Relaxed structures: In3GaSe2S2

Biaxial strain was applied to In3GaSe2S2 in the (0001) plane. Positive strain is tensile. Indices refer to the conventional cell of the ordered crystal (P3m1). The atoms and the rest of the lattice relaxed, so that the only stress is the imposed one.

In3GaSe2S2 (P3m1), relaxed in PBE+D3(BJ) (Quantum ESPRESSO):
{"group": "P3m1", "cell": {"a": 3.877, "c": 16.174}, "sites": [["Ga", "1a", 0, 0, 0.4111], ["In", "1a", 0, 0, 0.5734], ["In", "1b", "1/3", "2/3", 0.085], ["In", "1b", "1/3", "2/3", 0.9126], ["S", "1b", "1/3", "2/3", 0.3515], ["S", "1c", "2/3", "1/3", 0.8392], ["Se", "1b", "1/3", "2/3", 0.6576], ["Se", "1c", "2/3", "1/3", 0.1696]]}

In3GaSe2S2 (P3m1), relaxed in LDA (SIESTA):
{"group": "P3m1", "cell": {"a": 3.847, "c": 15.849}, "sites": [["Ga", "1a", 0, 0, 0.41], ["In", "1a", 0, 0, 0.5732], ["In", "1b", "1/3", "2/3", 0.0861], ["In", "1b", "1/3", "2/3", 0.9129], ["S", "1b", "1/3", "2/3", 0.3485], ["S", "1c", "2/3", "1/3", 0.8376], ["Se", "1b", "1/3", "2/3", 0.6592], ["Se", "1c", "2/3", "1/3", 0.1724]]}

In3GaSe2S2 (P3m1), -1.5% biaxial strain in the (0001) plane, relaxed in PBE+D3(BJ) (Quantum ESPRESSO):
{"group": "P3m1", "cell": {"a": 3.82, "c": 16.338}, "sites": [["Ga", "1a", 0, 0, 0.4119], ["In", "1a", 0, 0, 0.5723], ["In", "1b", "1/3", "2/3", 0.0841], ["In", "1b", "1/3", "2/3", 0.9138], ["S", "1b", "1/3", "2/3", 0.3513], ["S", "1c", "2/3", "1/3", 0.839], ["Se", "1b", "1/3", "2/3", 0.6578], ["Se", "1c", "2/3", "1/3", 0.1698]]}

In3GaSe2S2 (P3m1), -1.5% biaxial strain in the (0001) plane, relaxed in LDA (SIESTA):
{"group": "P3m1", "cell": {"a": 3.789, "c": 16.042}, "sites": [["Ga", "1a", 0, 0, 0.411], ["In", "1a", 0, 0, 0.5721], ["In", "1b", "1/3", "2/3", 0.085], ["In", "1b", "1/3", "2/3", 0.9141], ["S", "1b", "1/3", "2/3", 0.3485], ["S", "1c", "2/3", "1/3", 0.8376], ["Se", "1b", "1/3", "2/3", 0.6593], ["Se", "1c", "2/3", "1/3", 0.1724]]}

In3GaSe2S2 (P3m1), +1.5% biaxial strain in the (0001) plane, relaxed in PBE+D3(BJ) (Quantum ESPRESSO):
{"group": "P3m1", "cell": {"a": 3.936, "c": 15.998}, "sites": [["Ga", "1a", 0, 0, 0.4102], ["In", "1a", 0, 0, 0.5744], ["In", "1b", "1/3", "2/3", 0.0858], ["In", "1b", "1/3", "2/3", 0.9114], ["S", "1b", "1/3", "2/3", 0.352], ["S", "1c", "2/3", "1/3", 0.8394], ["Se", "1b", "1/3", "2/3", 0.6574], ["Se", "1c", "2/3", "1/3", 0.1692]]}

In3GaSe2S2 (P3m1), +1.5% biaxial strain in the (0001) plane, relaxed in LDA (SIESTA):
{"group": "P3m1", "cell": {"a": 3.904, "c": 15.655}, "sites": [["Ga", "1a", 0, 0, 0.4089], ["In", "1a", 0, 0, 0.5743], ["In", "1b", "1/3", "2/3", 0.0872], ["In", "1b", "1/3", "2/3", 0.9117], ["S", "1b", "1/3", "2/3", 0.3486], ["S", "1c", "2/3", "1/3", 0.8375], ["Se", "1b", "1/3", "2/3", 0.6592], ["Se", "1c", "2/3", "1/3", 0.1725]]}

In3GaSe2S2 (P3m1), +3% biaxial strain in the (0001) plane, relaxed in PBE+D3(BJ) (Quantum ESPRESSO):
{"group": "P3m1", "cell": {"a": 3.994, "c": 15.8}, "sites": [["Ga", "1a", 0, 0, 0.4091], ["In", "1a", 0, 0, 0.5756], ["In", "1b", "1/3", "2/3", 0.0869], ["In", "1b", "1/3", "2/3", 0.9101], ["S", "1b", "1/3", "2/3", 0.3523], ["S", "1c", "2/3", "1/3", 0.8394], ["Se", "1b", "1/3", "2/3", 0.6574], ["Se", "1c", "2/3", "1/3", 0.1692]]}

In3GaSe2S2 (P3m1), +3% biaxial strain in the (0001) plane, relaxed in LDA (SIESTA):
{"group": "P3m1", "cell": {"a": 3.962, "c": 15.453}, "sites": [["Ga", "1a", 0, 0, 0.4079], ["In", "1a", 0, 0, 0.5756], ["In", "1b", "1/3", "2/3", 0.0882], ["In", "1b", "1/3", "2/3", 0.9102], ["S", "1b", "1/3", "2/3", 0.3488], ["S", "1c", "2/3", "1/3", 0.8374], ["Se", "1b", "1/3", "2/3", 0.6594], ["Se", "1c", "2/3", "1/3", 0.1724]]}

In3GaSe2S2 (P3m1), +3% biaxial strain in the (0001) plane, other dimensions held, relaxed in PBE+D3(BJ) (Quantum ESPRESSO):
{"group": "P3m1", "cell": {"a": 3.994, "c": 16.167}, "sites": [["Ga", "1a", 0, 0, 0.4113], ["In", "1a", 0, 0, 0.5746], ["In", "1b", "1/3", "2/3", 0.0848], ["In", "1b", "1/3", "2/3", 0.9114], ["S", "1b", "1/3", "2/3", 0.3552], ["S", "1c", "2/3", "1/3", 0.8419], ["Se", "1b", "1/3", "2/3", 0.655], ["Se", "1c", "2/3", "1/3", 0.1657]]}

In3GaSe2S2 (P3m1), +3% biaxial strain in the (0001) plane, other dimensions held, relaxed in LDA (SIESTA):
{"group": "P3m1", "cell": {"a": 3.962, "c": 15.855}, "sites": [["Ga", "1a", 0, 0, 0.4098], ["In", "1a", 0, 0, 0.574], ["In", "1b", "1/3", "2/3", 0.0865], ["In", "1b", "1/3", "2/3", 0.9122], ["S", "1b", "1/3", "2/3", 0.3515], ["S", "1c", "2/3", "1/3", 0.8406], ["Se", "1b", "1/3", "2/3", 0.6563], ["Se", "1c", "2/3", "1/3", 0.1691]]}
